Crystal record: Cd7HgS8 (Cm)

This crystal was derived from Cd7HgTe8 (Cm; itself made from CdTe by substitution) by replacing Te by S.

The geometry is from PBEsol (VASP, 450 eV cutoff) under symmetry constraints. Single-point runs followed with the hybrid HSE06@PBE (GPAW). Values from the machine-learned potential SevenNet-0 follow a separate relaxation.

Computing times, on virtual CPUs of a shared server
Method | k-points | One run
PBEsol (VASP) | 3×3×3 | not given
HSE06@PBE (GPAW) | 2×2×2 | 2.7 min on 4 CPUs
SevenNet-0 | n/a | under 1 s on 1 CPU
One run is the wall time to compute the 16-atom cell from scratch, at fixed geometry with those k-points, plus any analysis of its bands, orbitals and charges, which differs between methods.

Spin-orbit coupling is left out of the properties listed below, though the crystal holds Hg. The formation energy's elemental references include the S8 molecule.

The crystal is monoclinic (Cm). Its primitive cell in POSCAR format:
Cd7HgS8
1.0
6.7317 -4.1335 0
6.7317 4.1335 0
0 0 7.1605
Cd S Hg
7 8 1
Direct
0.7487 0.2501 0.8334
0.2496 0.2496 0.6665
0 0 0.3322
0.4998 0 0.1673
0.2501 0.7487 0.8334
0.4991 0.4991 0.3333
0 0.4998 0.1673
0.9388 0.4359 0.8348
0.4376 0.4376 0.6664
0.188 0.188 0.3336
0.6879 0.1877 0.1665
0.4359 0.9388 0.8348
0.9395 0.9395 0.6661
0.6871 0.6871 0.3313
0.1877 0.6879 0.1665
0.7501 0.7501 0.6667

At 0 K, SevenNet-0 finds no imaginary vibration at the zone centre.

Band gap (eV): PBEsol gives 0.85, HSE06@PBE gives 1.88
Formation energy (eV/atom): PBEsol gives −0.563, SevenNet-0 gives −0.574
Volume per atom (Å³): PBEsol gives 24.91, SevenNet-0 gives 26.39
Bulk modulus (GPa): SevenNet-0 gives 51

In PBEsol the gap is direct; the valence edge is mainly S p; the conduction edge is mainly S s and Cd s.